Relaxed structures: MnAu2Ga

Films of MnAu2Ga with (110) faces were cut to different thicknesses. Each has the bulk's composition, and bare surfaces. The in-plane lattice was held at the bulk's, and all atoms relaxed.

MnAu2Ga (Fm-3m), spin-polarized, relaxed in PBEsol:
{"group": "Fm-3m", "cell": {"a": 6.321}, "sites": [["Au", "8c", 0.25, 0.25, 0.25], ["Ga", "4b", 0, 0, 0.5], ["Mn", "4a", 0, 0, 0]]}

The (110) surface of MnAu2Ga (Fm-3m), 4.5 Å film, spin-polarized, relaxed in PBEsol:
8
Lattice="4.4694 0 0 0 6.3207 0 0 0 15.2338" pbc="T T F"
Ga 2.235 0 6.498
Au 0 1.595 6.451
Au 0 4.726 6.451
Mn 2.235 3.16 6.565
Mn 0 0 8.669
Ga 0 3.16 8.736
Au 2.235 1.566 8.782
Au 2.235 4.755 8.782

The (110) surface of MnAu2Ga (Fm-3m), 4.5 Å film, spin-polarized, relaxed in r2SCAN:
8
Lattice="4.531 0 0 0 6.4079 0 0 0 15.2338" pbc="T T F"
Au 0 1.58 6.45
Au 0 4.828 6.45
Ga 2.266 0 6.542
Mn 2.266 3.204 6.491
Mn 0 0 8.742
Ga 0 3.204 8.691
Au 2.266 1.624 8.784
Au 2.266 4.784 8.784

The (110) surface of MnAu2Ga (Fm-3m), 6.7 Å film, spin-polarized, relaxed in PBEsol:
12
Lattice="4.4694 0 0 0 6.3207 0 0 0 17.4676" pbc="T T F"
Ga 2.235 0 6.388
Au 0 1.604 6.489
Mn 2.235 3.16 6.479
Au 0 4.717 6.489
Mn 0 0 8.734
Au 2.235 1.538 8.734
Ga 0 3.16 8.734
Au 2.235 4.783 8.734
Au 0 1.604 10.979
Mn 2.235 3.16 10.989
Au 0 4.717 10.979
Ga 2.235 0 11.079

The (110) surface of MnAu2Ga (Fm-3m), 6.7 Å film, spin-polarized, relaxed in r2SCAN:
12
Lattice="4.531 0 0 0 6.4079 0 0 0 17.4676" pbc="T T F"
Ga 2.266 0 6.406
Au 0 1.613 6.442
Mn 2.266 3.204 6.413
Au 0 4.795 6.442
Mn 0 0 8.734
Au 2.266 1.591 8.734
Ga 0 3.204 8.734
Au 2.266 4.817 8.734
Au 0 1.613 11.025
Au 0 4.795 11.025
Ga 2.266 0 11.061
Mn 2.266 3.204 11.055

The (110) surface of MnAu2Ga (Fm-3m), 8.9 Å film, spin-polarized, relaxed in PBEsol:
16
Lattice="4.4694 0 0 0 6.3207 0 0 0 19.7014" pbc="T T F"
Ga 2.235 0 6.402
Au 0 1.59 6.463
Mn 2.235 3.16 6.458
Au 0 4.73 6.463
Mn 0 0 8.684
Ga 0 3.16 8.678
Au 2.235 1.565 8.762
Au 2.235 4.756 8.762
Au 0 1.596 10.939
Au 0 4.725 10.939
Ga 2.235 0 11.023
Mn 2.235 3.16 11.018
Mn 0 0 13.244
Au 2.235 1.57 13.238
Au 2.235 4.751 13.238
Ga 0 3.16 13.299

The (110) surface of MnAu2Ga (Fm-3m), 8.9 Å film, spin-polarized, relaxed in r2SCAN:
16
Lattice="4.531 0 0 0 6.4079 0 0 0 19.7014" pbc="T T F"
Ga 2.266 0 6.354
Au 0 1.606 6.394
Mn 2.266 3.204 6.39
Au 0 4.802 6.394
Mn 0 0 8.657
Au 2.266 1.587 8.736
Ga 0 3.204 8.651
Au 2.266 4.821 8.736
Au 0 1.617 10.965
Mn 2.266 3.204 11.044
Au 0 4.791 10.965
Ga 2.266 0 11.051
Mn 0 0 13.311
Au 2.266 1.598 13.308
Ga 0 3.204 13.348
Au 2.266 4.81 13.308
